Crystal record: Tl6GaSb (P-6m2)

This crystal was modelled from In6GaSb (P-6m2; itself made from In3Ge by substitution) by replacing In by Tl.

Structure relaxed by PBE in the program VASP.

Computing times, on virtual CPUs of a shared Intel Xeon (Granite Rapids) server
Method | k-points | One run
PBE (VASP) | 7×7×7 | not given
r2SCAN+SOC (our DFT code) | 7×7×7 | 5.4 min on 2 CPUs
One run is the wall time to compute the 8-atom cell from scratch, at fixed geometry with those k-points, plus any analysis of its bands, orbitals and charges, which differs between methods.

The density of states is a broadened average over interpolated bands, and can be 20% or more from the value at the Fermi level itself.

Property | PBE
Formation energy (eV/atom) | 0.046
Volume per atom (Å³) | 30.49
Density of states at E_F (states/eV per atom) | 0.46

It has no band gap in PBE. The machine-learned potential PET-OMAD-S has no result, as it relaxes the crystal to another structure.

In PBE it is unstable against its elements.

The crystal is hexagonal (P-6m2). Its primitive cell in extended XYZ format, in Å:
8
Lattice="7.3249 0 0 -3.6625 6.3436 0 0 0 5.2491" pbc="T T T"
Ga 3.662 2.115 0
Tl 1.932 1.116 2.625
Tl 5.393 1.116 2.625
Tl 3.662 4.112 2.625
Tl 1.807 5.273 0
Tl -1.807 5.273 0
Tl 0 2.142 0
Sb 0 4.229 2.625